Relaxed structures from a DFT study of interstitial Ar in HfO2 (Pca21)

They can include metastable forms and reference structures, such as a clean host or a free molecule. Learned potentials proposed many of the starting structures, and made any amorphous part.

A periodic cell (ArHf64O128, charge -1, atomic moments summing to 0.8 μB), relaxed in r2SCAN:
193
Lattice="0 10.0601 10.1175 0 10.0601 -10.1175 -10.4923 10.0601 0" pbc="T T T"
O -1.2 10.257 -8.853
O -6.442 15.268 -8.861
O -3.829 14.89 -8.85
O -9.055 19.959 -8.753
O -1.928 12.927 -8.281
O -7.182 17.889 -8.255
Hf -0.172 8.882 -7.571
Hf -2.796 11.225 -7.581
Hf -5.411 13.908 -7.594
Hf -8.049 16.231 -7.571
O -1.44 10.224 -6.317
O -4.04 14.904 -6.329
O -6.654 15.26 -6.341
O -9.324 19.796 -6.162
O -0.734 7.848 -5.786
O -3.316 12.228 -5.776
O -5.941 12.912 -5.784
O -3.346 17.28 -5.8
O -0.681 12.967 -5.737
O -8.562 17.208 -5.727
O -5.975 17.933 -5.734
Hf -2.464 8.866 -5.053
Hf -5.075 11.222 -5.071
Hf -7.7 13.907 -5.079
Hf -2.449 13.919 -5.058
Hf -10.33 16.243 -5.067
Hf -5.072 16.256 -5.054
O -8.506 22.095 -5.14
Hf -7.705 18.948 -5.042
Hf -10.399 21.307 -4.941
O -1.194 5.183 -3.792
O -3.855 9.863 -3.807
O -1.275 10.207 -3.766
O -6.469 10.256 -3.817
O -9.076 14.887 -3.818
O -3.827 14.913 -3.803
O -6.463 15.288 -3.828
O -1.225 15.287 -3.789
O -3.826 19.92 -3.789
O -6.462 20.311 -3.797
O -9.086 24.938 -3.803
O -9.121 19.87 -3.711
O -4.528 12.227 -3.272
O -7.156 12.925 -3.297
O -1.928 12.91 -3.256
O -9.812 17.253 -3.256
O -1.913 7.859 -3.249
O -4.538 17.267 -3.246
O -7.158 17.976 -3.23
O -1.911 17.953 -3.233
O -7.181 23.036 -3.088
O -9.904 22.221 -3.021
Hf -8.052 11.244 -2.568
Hf -5.399 13.907 -2.577
Hf -8.069 16.32 -2.614
Hf -0.171 3.808 -2.532
Hf -2.788 6.198 -2.51
Hf -5.458 8.877 -2.535
Hf -0.166 8.89 -2.513
Hf -2.794 11.217 -2.547
Hf -0.182 13.929 -2.496
Hf -2.799 16.271 -2.522
Hf -5.413 18.953 -2.51
Hf -8.07 21.308 -2.542
O -1.413 5.211 -1.26
O -4.026 9.844 -1.284
O -6.682 10.279 -1.284
O -1.412 10.259 -1.258
O -4.043 14.912 -1.274
O -9.311 14.994 -1.337
O -1.417 15.289 -1.263
O -6.655 15.375 -1.343
O -4.019 19.913 -1.258
O -6.657 20.309 -1.276
O -9.277 24.962 -1.266
O -9.277 19.914 -1.224
O -8.715 12.427 -0.98
O -5.986 7.819 -0.804
O -5.942 12.965 -0.841
O -0.74 2.847 -0.732
O -3.316 7.196 -0.704
O -0.694 7.894 -0.712
O -3.312 12.239 -0.735
O -0.703 12.953 -0.658
O -3.328 17.249 -0.698
O -8.568 17.267 -0.74
O -5.926 17.949 -0.701
O -0.696 17.944 -0.713
O -8.542 22.266 -0.66
O -3.305 22.265 -0.682
O -5.908 22.99 -0.666
O -8.568 27.315 -0.704
Hf -7.775 14.11 -0.253
Hf -2.459 3.85 0.004
Hf -5.077 6.193 -0.02
Hf -2.425 8.887 0.015
Hf -10.321 11.242 0.011
Hf -4.986 11.201 -0.043
Hf -2.458 13.937 0.006
Hf -5.063 16.245 0.029
Hf -10.333 16.294 0.003
Hf -7.684 18.942 -0.003
Hf -2.442 18.938 0.008
Hf -10.305 21.302 -0.002
Hf -5.067 21.285 0.005
Hf -7.676 23.962 -0.002
Hf -10.301 26.324 0.01
Hf -7.669 8.859 0.078
Ar -7.243 11.953 0.961
O -6.094 9.828 1.053
O -3.664 9.976 1.248
O -9.058 14.899 1.187
O -6.473 15.056 1.224
O -1.209 5.226 1.261
O -1.123 10.228 1.273
O -3.813 14.923 1.267
O -1.203 15.28 1.263
O -9.037 19.913 1.282
O -3.82 19.913 1.266
O -6.438 20.281 1.26
O -9.075 24.947 1.255
O -9.794 12.332 1.723
O -4.52 7.204 1.78
O -1.896 7.874 1.813
O -1.949 12.926 1.807
O -9.77 17.242 1.804
O -4.549 17.237 1.82
O -7.136 17.87 1.794
O -1.916 17.95 1.807
O -9.791 22.281 1.826
O -4.544 22.272 1.823
O -7.158 22.976 1.821
O -9.798 27.31 1.827
O -4.662 12.242 1.855
Hf -0.198 3.884 2.538
Hf -2.795 6.199 2.524
Hf -0.142 8.868 2.53
Hf -0.173 13.906 2.518
Hf -8.032 16.205 2.541
Hf -2.781 16.257 2.528
Hf -5.417 18.934 2.535
Hf -8.033 21.292 2.523
Hf -5.373 8.831 2.592
Hf -2.76 11.252 2.566
Hf -5.439 13.911 2.718
Hf -8.394 11.361 3.021
O -7.428 13.217 3.042
O -1.431 5.236 3.796
O -4.019 9.87 3.8
O -1.407 10.23 3.787
O -6.68 10.27 3.755
O -9.307 14.932 3.783
O -3.998 14.902 3.806
O -1.413 15.265 3.792
O -6.558 15.453 3.822
O -9.278 19.922 3.793
O -4.044 19.933 3.783
O -6.664 20.309 3.773
O -9.298 24.933 3.781
O -0.72 12.897 4.309
O -8.579 17.268 4.323
O -3.337 17.26 4.324
O -8.571 22.278 4.324
O -0.703 7.883 4.353
O -3.3 12.214 4.366
O -5.921 18.009 4.378
O -5.724 13.065 4.723
Hf -7.697 18.94 5.048
Hf -10.326 21.283 5.032
Hf -2.438 8.878 5.064
Hf -5.05 11.218 5.113
Hf -7.629 13.896 5.059
Hf -2.445 13.915 5.071
Hf -10.315 16.258 5.079
Hf -5.064 16.292 5.083
O -1.204 10.239 6.32
O -3.82 14.906 6.331
O -6.467 15.296 6.333
O -9.088 19.915 6.328
O -7.176 17.94 6.84
O -9.808 22.292 6.769
O -1.921 12.905 6.875
O -9.784 17.253 6.885
O -4.532 17.27 6.886
O -4.528 12.169 6.975
Hf -0.153 8.888 7.604
Hf -2.781 11.219 7.613
Hf -5.418 13.897 7.58
Hf -8.03 16.245 7.591
O -1.398 10.237 8.861
O -4.031 14.89 8.856
O -6.651 15.26 8.851
O -9.271 19.972 8.888

A periodic cell (ArHf64O128, charge +1, atomic moments summing to 0.9 μB), relaxed in r2SCAN:
193
Lattice="0 10.0601 10.1175 0 10.0601 -10.1175 -10.4923 10.0601 0" pbc="T T T"
O -3.824 14.886 -8.857
O -6.442 15.259 -8.872
O -1.18 10.253 -8.838
O -9.022 19.945 -8.739
O -1.902 12.91 -8.306
O -7.165 17.876 -8.267
Hf -0.19 8.859 -7.571
Hf -2.8 11.229 -7.574
Hf -5.412 13.907 -7.597
Hf -8.049 16.226 -7.587
O -1.465 10.236 -6.286
O -4.033 14.903 -6.334
O -6.657 15.274 -6.347
O -9.418 19.932 -6.175
O -0.738 7.857 -5.795
O -3.335 12.238 -5.789
O -5.95 12.915 -5.793
O -0.71 12.922 -5.785
O -8.59 17.259 -5.767
O -3.345 17.275 -5.81
O -5.976 17.945 -5.726
O -8.681 22.204 -5.358
Hf -5.085 11.225 -5.072
Hf -7.701 13.907 -5.084
Hf -2.458 13.919 -5.067
Hf -10.342 16.24 -5.071
Hf -5.071 16.254 -5.06
Hf -2.48 8.86 -5.045
Hf -7.716 18.912 -5.005
Hf -10.483 21.328 -4.869
O -1.193 5.181 -3.793
O -3.856 9.865 -3.806
O -6.473 10.253 -3.815
O -9.079 14.897 -3.825
O -3.825 14.91 -3.809
O -6.466 15.292 -3.836
O -1.223 15.276 -3.796
O -3.825 19.92 -3.799
O -6.454 20.301 -3.811
O -9.09 24.948 -3.801
O -1.276 10.19 -3.729
O -9.11 19.908 -3.73
O -1.91 7.849 -3.251
O -4.525 12.23 -3.276
O -7.16 12.929 -3.297
O -1.902 12.874 -3.298
O -9.796 17.273 -3.281
O -4.538 17.265 -3.251
O -7.163 17.978 -3.237
O -1.908 17.953 -3.236
O -7.187 22.993 -3.206
O -9.884 22.229 -3.055
Hf -8.052 11.248 -2.563
Hf -5.396 13.911 -2.583
Hf -8.071 16.313 -2.616
Hf -0.166 3.805 -2.528
Hf -2.793 6.19 -2.515
Hf -5.456 8.876 -2.54
Hf -0.167 8.873 -2.497
Hf -2.807 11.214 -2.535
Hf -0.184 13.935 -2.497
Hf -2.796 16.269 -2.53
Hf -5.405 18.947 -2.51
Hf -8.053 21.299 -2.516
O -6.643 15.391 -1.356
O -1.416 5.202 -1.263
O -4.028 9.837 -1.283
O -6.68 10.278 -1.277
O -4.036 14.915 -1.275
O -9.308 15.001 -1.343
O -1.416 15.285 -1.27
O -4.019 19.924 -1.27
O -6.656 20.302 -1.278
O -9.284 24.962 -1.269
O -1.415 10.252 -1.245
O -9.279 19.912 -1.23
O -8.72 12.432 -0.962
O -5.985 7.819 -0.804
O -5.945 12.971 -0.847
O -0.722 2.847 -0.703
O -3.318 7.189 -0.712
O -0.694 7.883 -0.714
O -3.315 12.239 -0.747
O -0.71 12.942 -0.681
O -8.568 17.265 -0.738
O -3.326 17.261 -0.707
O -5.925 17.955 -0.71
O -0.7 17.951 -0.714
O -8.552 22.27 -0.682
O -3.323 22.282 -0.723
O -5.935 22.965 -0.717
O -8.574 27.318 -0.714
Hf -7.764 14.124 -0.278
Hf -2.461 3.847 -0.004
Hf -5.076 6.185 -0.03
Hf -2.43 8.878 0.015
Hf -10.319 11.237 0.027
Hf -4.982 11.195 -0.049
Hf -2.45 13.93 -0.002
Hf -10.333 16.288 0.002
Hf -5.054 16.266 0.007
Hf -7.688 18.941 -0.002
Hf -2.44 18.95 0
Hf -10.313 21.295 0
Hf -5.067 21.285 0.006
Hf -7.686 23.962 -0.001
Hf -10.31 26.326 0.004
Hf -7.657 8.853 0.067
Ar -7.236 11.975 0.942
O -6.116 9.855 1.083
O -3.675 9.961 1.249
O -9.046 14.859 1.198
O -6.469 15.057 1.208
O -1.21 5.224 1.256
O -1.132 10.229 1.279
O -3.812 14.919 1.272
O -1.205 15.281 1.261
O -9.044 19.909 1.28
O -3.812 19.921 1.262
O -6.437 20.28 1.257
O -9.078 24.949 1.25
O -4.51 7.189 1.767
O -1.892 7.87 1.81
O -4.636 12.254 1.815
O -1.944 12.923 1.797
O -9.771 17.228 1.807
O -4.549 17.232 1.817
O -7.134 17.874 1.783
O -1.919 17.958 1.803
O -9.79 22.285 1.813
O -4.534 22.284 1.803
O -7.153 22.969 1.804
O -9.797 27.315 1.815
O -9.749 12.274 1.877
Hf -0.205 3.892 2.529
Hf -2.787 6.192 2.517
Hf -0.144 8.868 2.53
Hf -0.173 13.904 2.517
Hf -8.029 16.23 2.531
Hf -2.766 16.271 2.529
Hf -5.414 18.939 2.533
Hf -8.036 21.292 2.522
Hf -5.365 8.796 2.57
Hf -2.755 11.246 2.553
Hf -5.32 13.983 2.615
Hf -8.308 11.252 2.991
O -7.24 13.131 3.067
O -1.409 5.221 3.789
O -4.024 9.856 3.789
O -1.414 10.227 3.79
O -6.695 10.254 3.755
O -9.272 14.891 3.779
O -3.982 14.912 3.812
O -1.41 15.268 3.795
O -6.557 15.427 3.8
O -9.281 19.916 3.797
O -4.054 19.935 3.783
O -6.67 20.307 3.773
O -9.299 24.949 3.779
O -0.701 7.874 4.35
O -3.338 12.23 4.345
O -0.731 12.891 4.304
O -8.575 17.251 4.32
O -3.339 17.265 4.318
O -8.581 22.284 4.315
O -5.932 18.001 4.367
O -5.813 13 4.542
Hf -7.702 18.944 5.048
Hf -10.325 21.281 5.035
Hf -2.426 8.863 5.063
Hf -5.025 11.152 5.095
Hf -2.438 13.91 5.077
Hf -7.673 13.96 5.055
Hf -10.312 16.258 5.075
Hf -5.068 16.299 5.078
O -1.205 10.24 6.326
O -3.831 14.9 6.323
O -6.467 15.272 6.313
O -9.086 19.915 6.337
O -7.172 17.933 6.835
O -9.802 22.294 6.772
O -4.532 12.205 6.876
O -1.914 12.906 6.879
O -9.789 17.256 6.876
O -4.535 17.268 6.874
Hf -0.152 8.893 7.606
Hf -2.783 11.225 7.602
Hf -5.43 13.893 7.583
Hf -8.037 16.261 7.601
O -4.042 14.885 8.846
O -6.662 15.25 8.837
O -1.393 10.261 8.868
O -9.276 19.98 8.905

A periodic cell (ArHf64O128, charge +3, atomic moments summing to 0.9 μB), relaxed in r2SCAN:
193
Lattice="0 10.0601 10.1175 0 10.0601 -10.1175 -10.4923 10.0601 0" pbc="T T T"
O -3.811 14.91 -8.858
O -6.457 15.303 -8.879
O -9.148 19.938 -8.881
O -1.324 10.189 -8.759
O -1.913 12.876 -8.33
O -7.17 17.991 -8.299
Hf -5.409 13.941 -7.626
Hf -8.056 16.302 -7.634
Hf -0.185 8.844 -7.525
Hf -2.849 11.245 -7.538
O -6.638 15.367 -6.379
O -1.442 10.24 -6.289
O -4.053 14.905 -6.316
O -9.284 19.938 -6.329
O -5.98 12.934 -5.853
O -3.376 12.24 -5.754
O -0.736 12.907 -5.77
O -8.581 17.262 -5.776
O -3.341 17.254 -5.756
O -5.941 17.964 -5.774
O -8.589 22.296 -5.763
O -0.711 7.883 -5.746
Hf -7.742 14.051 -5.268
Hf -5.108 11.261 -5.065
Hf -2.458 13.913 -5.055
Hf -7.694 18.948 -5.06
Hf -2.477 8.891 -5.022
Hf -10.334 16.264 -5.044
Hf -5.079 16.276 -5.044
Hf -10.341 21.282 -5.043
O -1.189 5.197 -3.782
O -3.849 9.896 -3.78
O -6.457 10.147 -3.819
O -1.22 10.241 -3.774
O -7.338 12.522 -3.841
O -9.06 14.847 -3.829
O -3.823 14.902 -3.78
O -6.468 15.103 -3.813
O -1.223 15.258 -3.79
O -9.088 19.91 -3.797
O -3.844 19.913 -3.788
O -6.459 20.291 -3.793
O -9.085 24.952 -3.795
O -7.142 17.902 -3.267
O -1.935 17.941 -3.261
O -1.914 7.872 -3.24
O -4.643 12.251 -3.226
O -1.952 12.913 -3.239
O -9.779 17.223 -3.222
O -4.558 17.226 -3.218
O -9.805 22.279 -3.245
O -7.16 22.97 -3.244
Hf -8.075 10.867 -2.689
Hf -8.042 16.25 -2.559
Hf -0.146 3.819 -2.533
Hf -2.771 6.18 -2.511
Hf -5.394 8.838 -2.497
Hf -0.178 8.876 -2.522
Hf -2.807 11.23 -2.511
O -7.184 12.881 -2.517
Hf -0.17 13.899 -2.517
Hf -2.761 16.25 -2.549
Hf -5.42 18.946 -2.518
Hf -8.049 21.29 -2.531
Hf -5.271 13.999 -2.447
O -1.352 5.171 -1.265
O -4.059 9.886 -1.25
O -6.709 10.231 -1.273
O -1.431 10.236 -1.263
O -9.158 14.821 -1.251
O -1.389 15.294 -1.26
O -6.5 15.452 -1.282
O -9.291 19.912 -1.269
O -4.062 19.939 -1.258
O -6.679 20.311 -1.276
O -9.28 24.955 -1.269
O -3.949 14.925 -1.239
O -1.495 20.266 -1.212
O -3.3 17.275 -0.757
O -0.61 2.791 -0.712
O -3.318 7.202 -0.727
O -5.953 7.891 -0.695
O -0.698 7.874 -0.704
O -3.356 12.263 -0.728
O -0.72 12.915 -0.718
O -8.537 17.211 -0.705
O -5.922 18.017 -0.655
O -0.717 17.968 -0.683
O -8.583 22.288 -0.727
O -3.304 22.295 -0.715
O -5.948 22.988 -0.715
O -8.588 27.337 -0.717
O -5.918 13.059 -0.547
Ar -8.386 12.126 -0.376
Hf -2.433 3.85 0.015
Hf -5.061 6.201 0
Hf -7.704 8.853 0.044
Hf -2.455 8.882 0.017
Hf -5.05 11.256 0.039
Hf -2.427 13.927 0.026
Hf -10.307 16.263 0.013
Hf -4.972 16.367 0.014
Hf -7.708 18.956 0.004
Hf -10.324 21.284 -0.008
Hf -5.086 21.305 -0.005
Hf -7.703 23.98 -0.011
Hf -10.328 26.315 -0.006
Hf -0.113 1.023 0.12
Hf -7.486 14.345 0.127
Hf -2.519 18.914 0.055
O -9.093 19.942 1.247
O -9.08 24.979 1.243
O -1.185 5.198 1.268
O -3.846 9.893 1.263
O -6.488 10.301 1.259
O -1.219 10.254 1.27
O -3.825 14.926 1.283
O -9.043 14.957 1.299
O -1.198 15.272 1.272
O -6.395 15.449 1.334
O -3.87 19.953 1.282
O -6.475 20.34 1.252
O -4.546 7.215 1.814
O -1.93 7.895 1.821
O -4.535 12.233 1.842
O -1.921 12.921 1.825
O -9.798 17.28 1.811
O -4.49 17.331 1.795
O -1.913 17.916 1.833
O -9.792 22.302 1.779
O -4.546 22.311 1.803
O -7.179 23.016 1.808
O -9.788 27.335 1.807
O -9.84 12.202 1.851
O -7.178 13.023 1.868
O -7.194 18.003 1.861
Hf -2.8 6.214 2.545
Hf -5.415 8.909 2.537
Hf -0.179 8.896 2.531
Hf -2.791 11.237 2.546
Hf -0.177 13.904 2.518
Hf -5.431 18.978 2.518
Hf -8.051 21.307 2.499
Hf -0.175 3.847 2.56
Hf -8.063 11.266 2.575
Hf -5.401 13.903 2.587
Hf -8.062 16.326 2.611
Hf -2.788 16.254 2.568
O -9.293 25.006 3.742
O -1.432 5.212 3.8
O -4.03 9.872 3.796
O -6.663 10.258 3.793
O -1.409 10.258 3.81
O -9.308 14.909 3.808
O -4.032 14.902 3.82
O -6.668 15.277 3.815
O -1.41 15.27 3.81
O -4.074 19.944 3.813
O -9.282 19.959 3.765
O -6.67 20.334 3.791
O -0.716 7.887 4.343
O -0.697 12.913 4.349
O -5.959 17.918 4.311
O -8.634 22.355 4.265
O -3.321 12.229 4.357
O -5.94 12.915 4.36
O -8.612 17.25 4.372
O -3.333 17.264 4.359
Hf -7.663 18.894 4.989
Hf -10.352 21.277 5.042
Hf -2.459 8.89 5.056
Hf -5.076 11.224 5.076
Hf -7.7 13.917 5.077
Hf -2.443 13.909 5.082
Hf -10.358 16.25 5.079
Hf -5.068 16.25 5.079
O -9.151 19.763 6.231
O -3.817 14.893 6.337
O -6.452 15.272 6.33
O -1.219 10.249 6.352
O -4.528 12.229 6.877
O -1.866 12.892 6.881
O -9.833 17.213 6.918
O -4.531 17.248 6.882
O -7.181 17.942 6.873
O -9.714 22.203 6.936
Hf -0.235 8.819 7.604
Hf -2.82 11.226 7.593
Hf -5.418 13.916 7.601
Hf -8.049 16.246 7.591
O -6.654 15.286 8.844
O -9.353 20.002 8.819
O -4.013 14.896 8.859

A periodic cell (ArHf32O64, charge +2), relaxed in r2SCAN:
97
Lattice="10.4923 0 0 5.2462 -10.0601 0 5.2462 0 -10.1175" pbc="T T T"
Hf 10.719 -8.847 -10.102
O 9.211 -4.848 -8.956
O 19.845 -10.009 -8.925
O 14.588 -9.832 -8.865
O 11.817 -5.359 -8.93
O 17.138 -5.218 -8.871
O 11.969 -0.26 -8.915
O 14.494 -4.797 -8.849
O 6.786 -0.143 -8.842
O 8.605 -7.249 -8.38
O 11.291 -2.872 -8.352
O 16.478 -7.925 -8.32
O 13.834 -7.122 -8.295
O 5.965 -2.804 -8.332
O 8.649 -2.163 -8.303
O 11.206 -7.947 -8.225
Ar 13.738 -2.219 -8.165
Hf 18.247 -8.911 -7.617
Hf 13.032 -8.806 -7.566
Hf 10.244 -6.213 -7.62
Hf 15.634 -6.205 -7.602
Hf 7.731 -3.869 -7.601
Hf 10.291 -1.078 -7.562
Hf 5.387 -1.03 -7.525
Hf 12.79 -4.363 -7.411
O 10.689 -3.779 -7.353
O 9.178 -9.907 -6.391
O 14.416 -9.865 -6.356
O 11.8 -0.245 -6.365
O 6.465 -5.199 -6.341
O 9.032 -4.941 -6.325
O 14.366 -4.927 -6.303
O 6.605 -0.153 -6.289
O 11.791 -5.576 -6.224
O 7.218 -7.922 -5.837
O 9.79 -7.248 -5.797
O 15.102 -7.244 -5.793
O 12.522 -2.973 -5.775
O 7.23 -2.835 -5.805
O 4.635 -2.155 -5.81
O 12.537 -7.992 -5.67
O 9.853 -2.076 -5.652
Hf 15.994 -8.914 -5.078
Hf 5.47 -3.849 -5.056
Hf 10.702 -3.827 -5.083
Hf 13.361 -1.207 -5.071
Hf 10.706 -8.854 -5.048
Hf 13.378 -6.289 -4.97
Hf 8.054 -6.246 -5.042
Hf 8.107 -1.165 -5.018
O 9.313 -9.87 -3.83
O 14.578 -9.845 -3.828
O 6.719 -5.203 -3.813
O 11.955 -5.194 -3.795
O 14.604 -4.856 -3.808
O 9.325 -4.808 -3.817
O 6.676 -0.193 -3.804
O 11.968 -0.198 -3.811
O 6.032 -7.879 -3.299
O 11.245 -7.85 -3.274
O 6.007 -2.858 -3.256
O 11.24 -2.842 -3.274
O 3.39 -2.182 -3.287
O 8.632 -7.192 -3.234
O 13.896 -7.185 -3.182
O 8.595 -2.101 -3.165
Hf 12.968 -8.86 -2.597
Hf 10.369 -6.157 -2.559
Hf 12.983 -3.852 -2.562
Hf 5.104 -1.176 -2.574
Hf 10.402 -1.15 -2.557
Hf 7.749 -8.889 -2.535
Hf 5.162 -6.207 -2.549
Hf 7.757 -3.837 -2.547
O 14.401 -9.775 -1.354
O 9.131 -9.875 -1.284
O 6.535 -5.197 -1.314
O 11.758 -5.211 -1.282
O 3.892 -4.838 -1.327
O 9.144 -4.812 -1.284
O 1.252 -0.175 -1.257
O 6.491 -0.155 -1.341
O 7.209 -7.877 -0.723
O 12.454 -7.912 -0.74
O 4.616 -7.16 -0.703
O 9.834 -7.178 -0.721
O 1.942 -2.843 -0.744
O 7.177 -2.828 -0.693
O 4.579 -2.179 -0.742
O 9.786 -2.138 -0.706
Hf 8.032 -1.022 -0.287
Hf 13.308 -6.195 -0.056
Hf 5.402 -3.92 -0.124
Hf 10.702 -8.855 -0.029
Hf 8.098 -6.185 -0.047
Hf 10.704 -3.846 -0.027
Hf 2.853 -1.171 -0.019

A periodic cell (ArHf32O64, charge +1, atomic moments summing to 0.9 μB), relaxed in r2SCAN:
97
Lattice="10.4923 0 0 5.2462 -10.0601 0 5.2462 0 -10.1175" pbc="T T T"
Hf 10.64 -8.89 -10.105
O 11.887 -5.337 -8.96
O 14.548 -4.933 -8.96
O 14.501 -9.816 -8.86
O 17.149 -5.193 -8.89
O 9.278 -4.845 -8.879
O 6.641 -0.206 -8.87
O 11.917 -0.227 -8.864
O 19.759 -9.916 -8.822
O 13.955 -2.373 -8.565
O 16.482 -7.824 -8.408
O 11.199 -2.943 -8.415
O 11.149 -7.902 -8.313
O 8.564 -7.189 -8.305
O 13.804 -7.199 -8.336
O 5.953 -2.857 -8.305
O 8.536 -2.155 -8.315
Hf 13.007 -4.06 -7.873
Hf 10.215 -1.137 -7.663
Hf 12.902 -8.87 -7.609
Hf 10.29 -6.208 -7.601
Hf 15.585 -6.219 -7.641
Hf 7.692 -3.859 -7.625
Hf 5.072 -1.182 -7.584
Hf 18.15 -8.87 -7.532
Ar 12.472 -1.901 -6.674
O 16.58 -9.84 -6.528
O 6.447 -5.222 -6.369
O 11.718 -5.015 -6.393
O 14.293 -4.784 -6.412
O 14.146 -9.933 -6.345
O 9.061 -4.842 -6.343
O 6.36 -0.17 -6.324
O 8.997 -9.872 -6.223
O 7.152 -7.826 -5.761
O 12.373 -7.818 -5.821
O 9.8 -7.162 -5.785
O 14.996 -7.155 -5.844
O 7.16 -2.861 -5.812
O 9.879 -2.184 -5.792
O 4.506 -2.208 -5.741
Hf 10.667 -8.85 -5.063
Hf 8.027 -6.193 -5.073
Hf 13.265 -6.144 -5.101
Hf 5.439 -3.895 -5.093
Hf 8.013 -1.195 -5.056
Hf 15.835 -8.781 -5.039
Hf 10.573 -3.91 -5.006
O 12.498 -3.081 -4.561
Hf 3.059 -1.201 -4.623
O 11.944 -0.191 -3.858
O 14.527 -9.847 -3.814
O 11.814 -5.365 -3.81
O 6.641 -5.224 -3.833
O 9.245 -4.855 -3.804
O 14.515 -4.832 -3.837
O 6.714 -0.181 -3.797
O 9.42 -9.881 -3.675
O 8.587 -7.219 -3.265
O 13.854 -7.2 -3.336
O 5.96 -2.855 -3.3
O 8.599 -2.179 -3.287
O 5.975 -7.883 -3.213
O 11.207 -7.918 -3.246
O 11.072 -2.938 -3.09
O 3.432 -2.087 -2.852
Hf 12.96 -8.84 -2.558
Hf 7.696 -3.861 -2.556
Hf 12.918 -3.896 -2.569
Hf 7.712 -8.863 -2.496
Hf 5.071 -6.198 -2.54
Hf 10.333 -6.224 -2.54
Hf 10.298 -1.088 -2.548
Hf 5.239 -1.202 -2.373
O 14.354 -9.849 -1.276
O 6.48 -5.228 -1.321
O 11.705 -5.195 -1.293
O 3.834 -4.837 -1.307
O 9.085 -4.839 -1.306
O 1.222 -0.189 -1.295
O 9.118 -9.845 -1.236
O 6.54 -0.136 -1.238
O 12.417 -7.847 -0.772
O 9.793 -7.224 -0.756
O 7.139 -2.823 -0.823
O 9.806 -2.15 -0.822
O 7.154 -7.932 -0.717
O 4.542 -7.197 -0.736
O 1.943 -2.873 -0.698
O 4.621 -2.102 -0.567
Hf 8.067 -6.266 -0.097
Hf 10.691 -8.878 0
Hf 13.279 -6.195 -0.006
Hf 5.403 -3.871 -0.035
Hf 10.676 -3.799 -0.035
Hf 2.794 -1.165 -0.036
Hf 8.07 -1.186 -0.021

A periodic cell (ArHf32O64, charge +4), relaxed in HSE06:
97
Lattice="10.4923 0 0 5.2462 -10.0601 0 5.2462 0 -10.1175" pbc="T T T"
Hf 15.82 -8.804 -10.111
Hf 13.258 -6.154 -10.105
Ar 18.751 -9.4 -9.098
O 9.285 -4.805 -8.855
O 14.517 -4.843 -8.851
O 11.569 -1.343 -8.898
O 5.39 -0.279 -8.935
O 6.81 -0.143 -8.855
O 14.498 -9.826 -8.807
O 17.116 -5.265 -8.846
O 11.874 -5.097 -8.843
O 11.268 -2.688 -8.464
O 11.188 -7.842 -8.429
O 6.005 -2.938 -8.382
O 13.939 -2.164 -8.372
O 13.825 -7.165 -8.318
O 8.597 -2.191 -8.338
O 16.506 -7.987 -8.212
O 8.508 -7.049 -8.221
Hf 10.317 -6.179 -7.612
Hf 15.562 -6.229 -7.593
Hf 7.697 -3.895 -7.616
Hf 13.021 -3.857 -7.58
Hf 12.921 -8.756 -7.52
Hf 10.13 -1.09 -7.416
Hf 5.225 -1.524 -7.235
Hf 18.242 -8.439 -6.921
O 9.03 -9.967 -6.397
O 16.864 -10.026 -6.351
O 6.497 -5.235 -6.304
O 11.699 -5.186 -6.338
O 14.335 -4.851 -6.329
O 9.113 -4.807 -6.299
O 6.41 -0.131 -6.282
O 14.202 -9.853 -6.238
O 6.9 -2.706 -5.978
O 9.486 -7.368 -5.924
O 12.262 -2.757 -5.935
O 12.237 -7.781 -5.833
O 14.94 -7.22 -5.817
O 9.638 -2.182 -5.734
O 4.344 -2.311 -5.639
O 6.981 -7.752 -5.288
Hf 13.234 -6.182 -5.051
Hf 10.662 -3.84 -5.064
Hf 10.619 -8.888 -5.028
Hf 5.38 -3.951 -5.002
Hf 7.933 -1.194 -4.978
Hf 13.168 -1.174 -5.046
Hf 15.721 -8.86 -4.917
Hf 8.064 -6.055 -4.943
O 9.208 -9.863 -3.838
O 6.59 -5.242 -3.762
O 11.855 -5.209 -3.804
O 14.46 -4.858 -3.79
O 9.266 -4.809 -3.772
O 11.815 -0.182 -3.826
O 14.422 -9.922 -3.74
O 6.575 -0.18 -3.739
O 11.175 -7.892 -3.273
O 13.801 -7.265 -3.317
O 5.955 -2.861 -3.3
O 11.219 -2.835 -3.321
O 8.591 -7.161 -3.214
O 8.517 -2.189 -3.225
O 3.283 -2.121 -3.222
O 5.828 -8.017 -2.989
Hf 7.719 -8.898 -2.58
Hf 12.911 -8.91 -2.466
Hf 4.997 -6.239 -2.515
Hf 10.335 -6.208 -2.506
Hf 7.688 -3.901 -2.537
Hf 12.918 -3.831 -2.535
Hf 5.057 -1.172 -2.538
Hf 10.338 -1.175 -2.542
O 9.134 -9.852 -1.278
O 6.419 -5.309 -1.267
O 11.705 -5.213 -1.272
O 3.806 -4.868 -1.28
O 9.055 -4.881 -1.266
O 1.303 -0.242 -1.295
O 14.381 -9.944 -1.236
O 6.48 -0.197 -1.139
O 9.767 -2.319 -0.864
O 7.267 -7.89 -0.751
O 12.325 -7.83 -0.768
O 7.102 -3.005 -0.778
O 4.53 -2.232 -0.808
O 4.452 -7.2 -0.7
O 9.788 -7.16 -0.672
O 1.91 -2.885 -0.725
Hf 5.566 -8.769 -0.201
Hf 8.089 -1.48 -0.154
Hf 5.338 -3.951 -0.102
Hf 2.879 -1.243 -0.072
Hf 13.224 -6.19 0.001
Hf 10.669 -3.913 -0.013
